Relaxed structures: MoN

The amount of Zn in MoN was varied, by putting it in place of one Mo atom (site 1 of 2) in cells of 32 and 8 atoms. In each cell the atoms and the lattice relaxed.

MoN (P63/mmc), relaxed in HSEsol (our DFT code):
{"group": "P6_3/mmc", "cell": {"a": 2.809, "c": 11.25}, "sites": [["Mo", "2a", 0, 0, 0], ["Mo", "2b", 0, 0, 0.25], ["N", "4f", "1/3", "2/3", 0.1303]]}

Zn substituting for Mo (site 1 of 2) in MoN (P63/mmc), 6.25% Zn, relaxed in r2SCAN (our DFT code):
{"group": "P-3m1", "cell": {"a": 5.693, "c": 11.397}, "sites": [["Mo", "1b", 0, 0, 0.5], ["Mo", "2c", 0, 0, 0.2489], ["Mo", "3e", 0, 0.5, 0], ["Mo", "3f", 0, 0.5, 0.5], ["Mo", "6i", 0.0038, 0.5019, 0.2504], ["N", "2d", "1/3", "2/3", 0.6308], ["N", "2d", "1/3", "2/3", 0.8716], ["N", "6i", 0.1668, 0.3336, 0.3704], ["N", "6i", 0.1687, 0.3374, 0.1331], ["Zn", "1a", 0, 0, 0]]}

Zn substituting for Mo (site 1 of 2) in MoN (P63/mmc), 6.25% Zn, relaxed in PBEsol (our DFT code):
{"group": "P-3m1", "cell": {"a": 5.664, "c": 11.313}, "sites": [["Mo", "1b", 0, 0, 0.5], ["Mo", "2c", 0, 0, 0.2489], ["Mo", "3e", 0, 0.5, 0], ["Mo", "3f", 0, 0.5, 0.5], ["Mo", "6i", 0.0035, 0.5018, 0.2506], ["N", "2d", "1/3", "2/3", 0.6296], ["N", "2d", "1/3", "2/3", 0.8722], ["N", "6i", 0.1667, 0.3335, 0.3713], ["N", "6i", 0.1692, 0.3384, 0.1326], ["Zn", "1a", 0, 0, 0]]}

Zn substituting for Mo (site 1 of 2) in MoN (P63/mmc), 6.25% Zn, relaxed in HSE06 (our DFT code):
{"group": "P-3m1", "cell": {"a": 5.652, "c": 11.325}, "sites": [["Mo", "1b", 0, 0, 0.5], ["Mo", "2c", 0, 0, 0.2492], ["Mo", "3e", 0, 0.5, 0], ["Mo", "3f", 0, 0.5, 0.5], ["Mo", "6i", 0.004, 0.502, 0.2505], ["N", "2d", "1/3", "2/3", 0.6315], ["N", "2d", "1/3", "2/3", 0.8712], ["N", "6i", 0.1668, 0.3337, 0.3699], ["N", "6i", 0.169, 0.338, 0.1341], ["Zn", "1a", 0, 0, 0]]}

Zn substituting for Mo (site 1 of 2) in MoN (P63/mmc), 6.25% Zn, relaxed in HSEsol (our DFT code):
{"group": "P-3m1", "cell": {"a": 5.621, "c": 11.259}, "sites": [["Mo", "1b", 0, 0, 0.5], ["Mo", "2c", 0, 0, 0.249], ["Mo", "3e", 0, 0.5, 0], ["Mo", "3f", 0, 0.5, 0.5], ["Mo", "6i", 0.0039, 0.5019, 0.2504], ["N", "2d", "1/3", "2/3", 0.6312], ["N", "2d", "1/3", "2/3", 0.8714], ["N", "6i", 0.1668, 0.3336, 0.3702], ["N", "6i", 0.1689, 0.3378, 0.1334], ["Zn", "1a", 0, 0, 0]]}

Zn substituting for Mo (site 1 of 2) in MoN (P63/mmc), 25% Zn, relaxed in r2SCAN (our DFT code):
8
Lattice="2.873 0 0 -1.4365 2.4881 0 0 0 11.107" pbc="T T T"
Zn 0 0 0
N 0 1.659 1.421
Mo 0 0 2.725
N 0 1.659 4.084
Mo 0 0 5.554
N 1.437 0.829 7.023
Mo 0 0 8.382
N 1.437 0.829 9.686

Zn substituting for Mo (site 1 of 2) in MoN (P63/mmc), 25% Zn, relaxed in PBEsol (our DFT code):
8
Lattice="2.8595 0 0 -1.4297 2.4764 0 0 0 11.044" pbc="T T T"
Zn 0 0 0
N 0 1.651 1.424
Mo 0 0 2.719
N 0 1.651 4.076
Mo 0 0 5.522
N 1.43 0.825 6.968
Mo 0 0 8.325
N 1.43 0.825 9.62

Zn substituting for Mo (site 1 of 2) in MoN (P63/mmc), 25% Zn, relaxed in LDA (GPAW):
8
Lattice="2.8359 0 0 -1.4179 2.4559 0 0 0 10.9237" pbc="T T T"
Zn 0 0 0
N 0 1.637 1.398
Mo 0 0 2.683
N 0 1.637 4.029
Mo 0 0 5.462
N 1.418 0.819 6.895
Mo 0 0 8.241
N 1.418 0.819 9.526

Zn substituting for Mo (site 1 of 2) in MoN (P63/mmc), 25% Zn, relaxed in HSE06 (our DFT code):
8
Lattice="2.8505 0 0 -1.4253 2.4686 0 0 0 11.0897" pbc="T T T"
Zn 0 0 0
N 0 1.646 1.438
Mo 0 0 2.729
N 0 1.646 4.071
Mo 0 0 5.545
N 1.425 0.823 7.018
Mo 0 0 8.361
N 1.425 0.823 9.651

Zn substituting for Mo (site 1 of 2) in MoN (P63/mmc), 25% Zn, relaxed in HSEsol (our DFT code):
8
Lattice="2.8343 0 0 -1.4172 2.4546 0 0 0 11.0161" pbc="T T T"
Zn 0 0 0
N 0 1.636 1.421
Mo 0 0 2.707
N 0 1.636 4.045
Mo 0 0 5.508
N 1.417 0.818 6.971
Mo 0 0 8.309
N 1.417 0.818 9.595
